Relaxed structures: MgZnS2

In MgZnS2, a fraction x of the S atoms was replaced by Se. Every composition used one cell of 16 atoms with 8 of these sites, and the atoms and the lattice relaxed.

MgZnS2 (Pna21), relaxed in LDA (VASP):
{"group": "Pna2_1", "cell": {"a": 6.677, "b": 7.739, "c": 6.278}, "sites": [["Mg", "4a", 0.0875, 0.1233, 0.9996], ["S", "4a", 0.0726, 0.6172, 0.3691], ["S", "4a", 0.0914, 0.1333, 0.3864], ["Zn", "4a", 0.0807, 0.6259, 0.0024]]}

Mg4Zn4Se3S5 (P1), relaxed in PBEsol (our DFT code):
16
Lattice="-6.9077 0.0073 0.0055 0.0084 -7.955 -0.0085 -0.0051 0.0069 6.4266" pbc="T T T"
Zn -3.908 -6.942 0.046
Zn -0.582 -4.921 0.045
S -3.922 -6.99 2.374
S -0.525 -4.915 2.372
Se -4.099 -2.947 2.492
Se -0.656 -1.051 2.475
Mg -6.239 -6.9 3.117
Mg -2.79 -5.018 3.261
Zn -6.408 -3.035 3.273
Zn -2.958 -0.938 3.276
S -6.417 -3.048 5.598
S -2.977 -0.921 5.603
Se -6.239 -6.855 5.691
S -2.798 -5.02 5.718
Mg -4.078 -2.997 6.337
Mg -0.645 -1.024 6.328

Mg4Zn4Se3S5 (P1), relaxed in HSE06 (our DFT code):
16
Lattice="-6.9567 0.0057 0.0041 0.0066 -8.0096 -0.0069 -0.0038 0.0056 6.4782" pbc="T T T"
Zn -3.945 -6.992 0.045
Zn -0.59 -4.956 0.044
S -3.967 -7.026 2.406
S -0.543 -4.961 2.404
Se -4.116 -2.98 2.5
Se -0.647 -1.043 2.486
Mg -6.291 -6.944 3.149
Mg -2.817 -5.055 3.287
Zn -6.448 -3.055 3.295
Zn -2.973 -0.947 3.298
Se -6.298 -6.923 5.727
S -2.831 -5.042 5.749
S -6.447 -3.059 5.652
S -2.979 -0.944 5.656
Mg -4.102 -3.015 6.392
Mg -0.644 -1.039 6.388

MgZnSeS (Pna21), relaxed in r2SCAN (our DFT code):
{"group": "Pna2_1", "cell": {"a": 6.984, "b": 8.024, "c": 6.499}, "sites": [["Mg", "4a", 0.0952, 0.1306, 0.9896], ["S", "4a", 0.0722, 0.6187, 0.3713], ["Se", "4a", 0.0949, 0.1313, 0.3862], ["Zn", "4a", 0.0724, 0.6186, 0.0104]]}

MgZnSeS (Pna21), relaxed in PBEsol (our DFT code):
{"group": "Pna2_1", "cell": {"a": 6.962, "b": 8.0, "c": 6.461}, "sites": [["Mg", "4a", 0.0957, 0.1303, 0.9885], ["S", "4a", 0.071, 0.6178, 0.3708], ["Se", "4a", 0.0959, 0.1323, 0.3875], ["Zn", "4a", 0.0722, 0.6185, 0.0107]]}

MgZnSeS (Pna21), relaxed in LDA (VASP):
{"group": "Pna2_1", "cell": {"a": 6.892, "b": 7.919, "c": 6.406}, "sites": [["Mg", "4a", 0.0957, 0.1303, 0.9889], ["S", "4a", 0.0709, 0.6177, 0.3706], ["Se", "4a", 0.0957, 0.1323, 0.3872], ["Zn", "4a", 0.0724, 0.6185, 0.0108]]}

MgZnSeS (Pna21), relaxed in revPBE0 (our DFT code):
{"group": "Pna2_1", "cell": {"a": 7.05, "b": 8.103, "c": 6.55}, "sites": [["Mg", "4a", 0.0951, 0.1311, 0.9893], ["S", "4a", 0.0731, 0.6195, 0.3724], ["Se", "4a", 0.0939, 0.1304, 0.3858], ["Zn", "4a", 0.0729, 0.6187, 0.01]]}

MgZnSeS (Pna21), relaxed in HSE06 (our DFT code):
{"group": "Pna2_1", "cell": {"a": 7.008, "b": 8.055, "c": 6.515}, "sites": [["Mg", "4a", 0.095, 0.131, 0.9894], ["S", "4a", 0.0731, 0.6195, 0.3724], ["Se", "4a", 0.0939, 0.1305, 0.3857], ["Zn", "4a", 0.0729, 0.6187, 0.0101]]}

Mg2Zn2Se3S (Pc), relaxed in r2SCAN (our DFT code):
{"group": "Pc", "cell": {"a": 6.601, "b": 7.045, "c": 10.456, "beta": 128.98}, "sites": [["Mg", "2a", 0.6184, 0.1504, 0.6229], ["Mg", "2a", 0.8638, 0.3324, 0.369], ["S", "2a", 0.4884, 0.1769, 0.1182], ["Se", "2a", 0.0187, 0.155, 0.6328], ["Se", "2a", 0.2544, 0.341, 0.3691], ["Se", "2a", 0.7516, 0.3235, 0.881], ["Zn", "2a", 0.1403, 0.1732, 0.1256], ["Zn", "2a", 0.3794, 0.3258, 0.8814]]}

Mg2Zn2Se3S (Pc), relaxed in PBEsol (our DFT code):
{"group": "Pc", "cell": {"a": 6.568, "b": 7.02, "c": 10.414, "beta": 128.91}, "sites": [["Mg", "2a", 0.6174, 0.1497, 0.6224], ["Mg", "2a", 0.8633, 0.3325, 0.3691], ["S", "2a", 0.4867, 0.1782, 0.1173], ["Se", "2a", 0.0211, 0.1542, 0.634], ["Se", "2a", 0.2546, 0.342, 0.3681], ["Se", "2a", 0.7518, 0.3223, 0.8818], ["Zn", "2a", 0.1406, 0.1734, 0.1257], ["Zn", "2a", 0.3795, 0.3255, 0.8816]]}

Mg2Zn2Se3S (Pc), relaxed in HSE06 (our DFT code):
{"group": "Pc", "cell": {"a": 6.618, "b": 7.073, "c": 10.491, "beta": 128.95}, "sites": [["Mg", "2a", 0.6185, 0.1505, 0.6232], ["Mg", "2a", 0.8633, 0.3319, 0.3686], ["S", "2a", 0.4902, 0.176, 0.1189], ["Se", "2a", 0.0174, 0.1558, 0.632], ["Se", "2a", 0.2546, 0.3401, 0.3698], ["Se", "2a", 0.7519, 0.3245, 0.8804], ["Zn", "2a", 0.1399, 0.1728, 0.1256], ["Zn", "2a", 0.3792, 0.3262, 0.8814]]}

MgZnSe2 (Pna21), relaxed in r2SCAN (our DFT code):
{"group": "Pna2_1", "cell": {"a": 7.11, "b": 8.232, "c": 6.702}, "sites": [["Mg", "4a", 0.0869, 0.1235, 0.0005], ["Se", "4a", 0.0743, 0.6183, 0.3696], ["Se", "4a", 0.0912, 0.1322, 0.3851], ["Zn", "4a", 0.0801, 0.6257, 0.0023]]}

MgZnSe2 (Pna21), relaxed in LDA (VASP):
{"group": "Pna2_1", "cell": {"a": 7.008, "b": 8.127, "c": 6.613}, "sites": [["Mg", "4a", 0.0869, 0.1231, 0.0005], ["Se", "4a", 0.0731, 0.6175, 0.3685], ["Se", "4a", 0.0922, 0.1334, 0.3862], ["Zn", "4a", 0.0795, 0.6257, 0.0024]]}

MgZnSe2 (Pna21), relaxed in revPBE0 (our DFT code):
{"group": "Pna2_1", "cell": {"a": 7.184, "b": 8.312, "c": 6.756}, "sites": [["Mg", "4a", 0.0865, 0.1238, 0.0003], ["Se", "4a", 0.0753, 0.6189, 0.3706], ["Se", "4a", 0.0904, 0.1315, 0.3847], ["Zn", "4a", 0.0803, 0.6256, 0.002]]}
